Relaxed structures: Cs2Te3

The amount of Ba in Cs2Te3 was varied, by putting it in place of one Cs atom (8-fold site) in cells of 30, 20 and 10 atoms. In each cell the atoms and the lattice relaxed.

Cs2Te3 (Cmc21), relaxed in r2SCAN (VASP):
{"group": "Cmc2_1", "cell": {"a": 8.711, "b": 12.348, "c": 8.759}, "sites": [["Cs", "4a", 0, 0.0928, 0.13], ["Cs", "4a", 0, 0.417, 0.3481], ["Te", "4a", 0, 0.2156, 0.688], ["Te", "8b", 0.2477, 0.166, 0.4974]]}

Cs2Te3 (Cmc21), relaxed in PBEsol (GPAW):
{"group": "Cmc2_1", "cell": {"a": 8.321, "b": 12.176, "c": 8.352}, "sites": [["Cs", "4a", 0, 0.0847, 0.1318], ["Cs", "4a", 0, 0.4174, 0.3474], ["Te", "4a", 0, 0.2236, 0.7], ["Te", "8b", 0.2416, 0.3276, 0.9909]]}

Cs2Te3 (Cmc21), relaxed in rev-vdW-DF2 (CP2K):
{"group": "Cmc2_1", "cell": {"a": 8.686, "b": 12.135, "c": 8.56}, "sites": [["Cs", "4a", 0, 0.091, 0.1303], ["Cs", "4a", 0, 0.4176, 0.3455], ["Te", "4a", 0, 0.2209, 0.6988], ["Te", "8b", 0.2475, 0.3345, 0.9932]]}

Ba substituting for Cs (8-fold site) in Cs2Te3 (Cmc21), 8.33% Ba, relaxed in r2SCAN (VASP):
30
Lattice="4.3923 -6.0002 8.7111 4.3822 5.9107 8.6504 -8.8545 -0.0345 8.7207" pbc="T T T"
Cs 0.031 1.108 3.286
Te 2.134 -2.077 4.379
Te 0.168 2.849 6.966
Cs 0 -1.018 7.626
Te 2.279 -4.196 8.661
Te 2.272 2.123 8.688
Te -2.195 2.229 8.941
Cs 4.51 -1.104 10.066
Cs -4.363 -0.905 10.121
Te -4.23 3.116 11.303
Te 4.355 3.308 11.311
Te -0.091 -2.705 11.391
Cs -0.087 1.099 11.912
Te 2.087 -2.015 12.993
Te -2.226 -2.189 13.11
Te 2.239 3.914 13.05
Te -2.371 4.001 13.207
Te 6.648 -2.195 13.345
Cs -4.463 0.756 14.335
Cs 4.299 0.828 14.374
Cs 0.159 -5.062 14.498
Te -4.499 -3.62 15.607
Te -0.107 2.627 15.653
Ba -4.558 4.715 16.108
Cs -0.124 -1.183 16.276
Te -2.389 -4.351 17.292
Te -2.355 2.129 17.304
Te 2.016 1.971 17.355
Cs 4.287 -0.915 18.838
Cs -0.179 0.915 20.449

Ba substituting for Cs (8-fold site) in Cs2Te3 (Cmc21), 8.33% Ba, relaxed in PBEsol (GPAW):
30
Lattice="4.1669 -5.9151 8.3277 4.1586 5.8419 8.2793 -8.5216 -0.0277 8.4025" pbc="T T T"
Cs -0.003 0.987 3.156
Te 2.113 -2.079 4.234
Te -0.035 2.808 6.603
Cs -0.011 -0.998 7.279
Te 2.146 2.137 8.327
Te 2.069 -4.053 8.372
Te -2.206 2.133 8.544
Cs 4.231 -1.028 9.625
Cs -4.226 -0.939 9.707
Te 4.169 3.149 10.675
Te -0.134 -2.755 10.826
Te -4.239 3.088 10.8
Cs -0.098 0.996 11.41
Te 2.023 -2.051 12.539
Te -2.254 -2.192 12.612
Te 1.989 3.767 12.617
Te 6.271 -2.114 12.728
Te -2.299 3.9 12.701
Cs 4.067 0.867 13.745
Cs -4.322 0.801 13.807
Cs 0.019 -5.004 13.882
Te -4.385 -3.446 14.926
Te -0.039 2.736 14.856
Cs -0.187 -1.043 15.583
Ba -4.39 4.751 15.558
Te -2.28 -4.144 16.712
Te 1.989 1.975 16.686
Te -2.375 2.208 16.701
Cs 4.031 -0.954 18.069
Cs -0.255 0.908 19.584

Ba substituting for Cs (8-fold site) in Cs2Te3 (Cmc21), 8.33% Ba, relaxed in rev-vdW-DF2 (CP2K):
30
Lattice="4.3742 -5.8929 8.5299 4.3649 5.8381 8.4928 -8.8333 -0.0181 8.5579" pbc="T T T"
Cs -0.01 1.049 3.222
Te 2.178 -1.989 4.309
Te 0.017 2.786 6.772
Cs 0.008 -1.047 7.451
Te 2.224 -4.109 8.544
Te 2.236 2.068 8.517
Te -2.237 2.083 8.724
Cs 4.453 -1.001 9.869
Cs -4.355 -0.938 9.912
Te 4.403 3.166 10.948
Te -0.073 -2.706 11.082
Te -4.331 3.113 11.058
Cs -0.07 1.067 11.678
Te 2.121 -1.951 12.81
Te -2.255 -2.104 12.869
Te 2.155 3.831 12.908
Te 6.601 -2.042 13.035
Te -2.367 3.989 12.986
Cs -4.437 0.807 14.122
Cs 4.315 0.887 14.096
Cs 0.084 -4.966 14.217
Te -4.487 -3.45 15.243
Te 0.052 2.722 15.204
Ba -4.51 4.705 15.908
Cs -0.159 -1.078 15.956
Te -2.349 -4.204 17.051
Te 2.104 1.903 17.059
Te -2.375 2.165 17.06
Cs 4.281 -0.937 18.518
Cs -0.186 0.982 20.048

Ba substituting for Cs (8-fold site) in Cs2Te3 (Cmc21), 12.5% Ba, relaxed in r2SCAN (VASP):
20
Lattice="-8.8792 0 0 4.4396 -5.9215 8.6745 4.4396 5.8554 8.6242" pbc="T T T"
Cs -4.44 -0.859 1.448
Cs 0 1.086 3.309
Te -2.178 -2.04 4.391
Te 2.178 -2.04 4.391
Cs -4.44 0.78 5.656
Te -4.44 -3.421 6.849
Te 0 2.727 6.987
Ba -4.44 4.786 7.435
Cs 0 -1.114 7.561
Te -2.35 -4.134 8.627
Te 2.35 -4.134 8.627
Te -2.353 2.181 8.611
Te 2.353 2.181 8.611
Cs 4.44 -0.991 10.047
Te 4.44 3.212 11.256
Te 0 -2.677 11.376
Cs 0 1.093 11.645
Te -2.1 -2.01 13.157
Te 2.1 -2.01 13.157
Cs 4.44 0.855 14.301

Ba substituting for Cs (8-fold site) in Cs2Te3 (Cmc21), 12.5% Ba, relaxed in PBEsol (GPAW):
20
Lattice="-8.5063 0 0 4.2531 -5.8578 8.3704 4.2531 5.7434 8.2884" pbc="T T T"
Cs -4.253 -0.888 1.411
Cs 0 0.988 3.168
Te -2.166 -2.094 4.303
Te 2.166 -2.094 4.303
Cs -4.253 0.799 5.439
Te -4.253 -3.287 6.536
Te 0 2.748 6.562
Ba -4.253 4.768 7.159
Cs 0 -1.055 7.277
Te -2.265 2.158 8.315
Te 2.265 2.158 8.315
Te -2.171 -4.005 8.423
Te 2.171 -4.005 8.423
Cs 4.253 -1.003 9.691
Te 0 -2.804 10.795
Te 4.253 3.059 10.75
Cs 0 0.939 11.197
Te 2.048 -2.051 12.698
Te 6.459 -2.051 12.698
Cs 4.253 0.812 13.801

Ba substituting for Cs (8-fold site) in Cs2Te3 (Cmc21), 12.5% Ba, relaxed in rev-vdW-DF2 (CP2K):
20
Lattice="-8.8435 0 0 4.4217 -5.8388 8.5574 4.4217 5.7549 8.495" pbc="T T T"
Cs -4.422 -0.886 1.446
Cs 0 1.052 3.23
Te -2.209 -2.003 4.379
Te 2.209 -2.003 4.379
Cs -4.422 0.803 5.594
Te -4.422 -3.306 6.681
Te 0 2.718 6.74
Ba -4.422 4.722 7.355
Cs 0 -1.092 7.465
Te -2.32 2.098 8.509
Te 2.32 2.098 8.509
Te -2.293 -4.07 8.577
Te 2.293 -4.07 8.577
Cs 4.422 -0.983 9.921
Te 4.422 3.1 11.011
Te 0 -2.744 11.093
Cs 0 1.024 11.489
Te -2.113 -1.958 12.983
Te 2.113 -1.958 12.983
Cs 4.422 0.85 14.141

Ba substituting for Cs (8-fold site) in Cs2Te3 (Cmc21), 25% Ba, relaxed in r2SCAN (VASP):
10
Lattice="4.4133 -5.6852 0.0326 4.4133 5.6852 -0.0326 0 -0.0451 8.4966" pbc="T T T"
Te 2.21 2.071 0.012
Te 6.617 2.071 0.012
Cs 4.413 -0.839 1.496
Te 4.413 2.991 2.386
Cs 4.413 -4.661 3.098
Te 2.074 -2.029 4.491
Te 6.752 -2.029 4.491
Cs 4.413 0.713 5.6
Te 4.413 -3.082 6.607
Ba 4.413 4.605 7.305

Ba substituting for Cs (8-fold site) in Cs2Te3 (Cmc21), 25% Ba, relaxed in PBEsol (GPAW):
10
Lattice="4.2939 -5.5869 0.0218 4.2939 5.5869 -0.0218 0 -0.0293 8.3055" pbc="T T T"
Te 2.181 2.027 0.032
Te 6.407 2.027 0.032
Cs 4.294 -0.857 1.459
Te 4.294 2.888 2.27
Cs 4.294 -4.607 3.017
Te 2.039 -1.984 4.424
Te 6.549 -1.984 4.424
Cs 4.294 0.741 5.471
Te 4.294 -2.949 6.388
Ba 4.294 4.575 7.182

Ba substituting for Cs (8-fold site) in Cs2Te3 (Cmc21), 25% Ba, relaxed in rev-vdW-DF2 (CP2K):
10
Lattice="4.4358 -5.6045 0.0196 4.4358 5.6045 -0.0196 0 -0.0251 8.4772" pbc="T T T"
Te 2.238 1.967 0.027
Te 6.633 1.967 0.027
Cs 4.436 -0.873 1.485
Te 4.436 2.917 2.337
Cs 4.436 -4.587 3.078
Te 2.104 -1.921 4.504
Te 6.768 -1.921 4.504
Cs 4.436 0.772 5.591
Te 4.436 -2.991 6.53
Ba 4.436 4.565 7.335
